Relaxed structures: MnCo2Sn

In MnCo2Sn, every Sn atom was replaced by Ti, In, Sb or Pb. Each began in the structure of MnCo2Sn, and the atoms and the lattice relaxed within its symmetry.

MnCo2Sn (Fm-3m), spin-polarized, relaxed in HSEsol (our DFT code):
{"group": "Fm-3m", "cell": {"a": 5.989}, "sites": [["Co", "8c", 0.25, 0.25, 0.25], ["Mn", "4a", 0, 0, 0], ["Sn", "4b", 0, 0, 0.5]]}

MnCo2Ti (Fm-3m), spin-polarized, relaxed in r2SCAN (our DFT code) (doubtful):
{"group": "Fm-3m", "cell": {"a": 5.849}, "sites": [["Co", "8c", 0.25, 0.25, 0.25], ["Mn", "4a", 0, 0, 0], ["Ti", "4b", 0, 0, 0.5]]}

MnCo2In (Fm-3m), spin-polarized, relaxed in HSEsol (our DFT code) (doubtful):
{"group": "Fm-3m", "cell": {"a": 6.169}, "sites": [["Co", "8c", 0.25, 0.25, 0.25], ["In", "4b", 0, 0, 0.5], ["Mn", "4a", 0, 0, 0]]}

MnCo2Sb (Fm-3m), spin-polarized, relaxed in HSEsol (our DFT code):
{"group": "Fm-3m", "cell": {"a": 5.921}, "sites": [["Co", "8c", 0.25, 0.25, 0.25], ["Mn", "4a", 0, 0, 0], ["Sb", "4b", 0, 0, 0.5]]}

MnCo2Pb (Fm-3m), spin-polarized, relaxed in LDA (VASP):
{"group": "Fm-3m", "cell": {"a": 5.945}, "sites": [["Co", "8c", 0.25, 0.25, 0.25], ["Mn", "4a", 0, 0, 0], ["Pb", "4b", 0, 0, 0.5]]}

MnCo2Pb (Fm-3m), spin-polarized, relaxed in HSEsol (our DFT code) (doubtful):
{"group": "Fm-3m", "cell": {"a": 6.256}, "sites": [["Co", "8c", 0.25, 0.25, 0.25], ["Mn", "4a", 0, 0, 0], ["Pb", "4b", 0, 0, 0.5]]}

MnCo2Pb (Fm-3m), spin-polarized, relaxed in HSE06 (our DFT code) (doubtful):
{"group": "Fm-3m", "cell": {"a": 6.42}, "sites": [["Co", "8c", 0.25, 0.25, 0.25], ["Mn", "4a", 0, 0, 0], ["Pb", "4b", 0, 0, 0.5]]}

MnCo2Ti (Fm-3m), held on the lattice of MnCo2Sn, spin-polarized, relaxed in r2SCAN (our DFT code) (doubtful):
{"group": "Fm-3m", "cell": {"a": 5.952}, "sites": [["Co", "8c", 0.25, 0.25, 0.25], ["Mn", "4a", 0, 0, 0], ["Ti", "4b", 0, 0, 0.5]]}

MnCo2Ti (Fm-3m), held on the lattice of MnCo2Sn, spin-polarized, relaxed in PBEsol (our DFT code):
{"group": "Fm-3m", "cell": {"a": 5.901}, "sites": [["Co", "8c", 0.25, 0.25, 0.25], ["Mn", "4a", 0, 0, 0], ["Ti", "4b", 0, 0, 0.5]]}

MnCo2Ti (Fm-3m), held on the lattice of MnCo2Sn, spin-polarized, relaxed in LDA (VASP):
{"group": "Fm-3m", "cell": {"a": 5.841}, "sites": [["Co", "8c", 0.25, 0.25, 0.25], ["Mn", "4a", 0, 0, 0], ["Ti", "4b", 0, 0, 0.5]]}
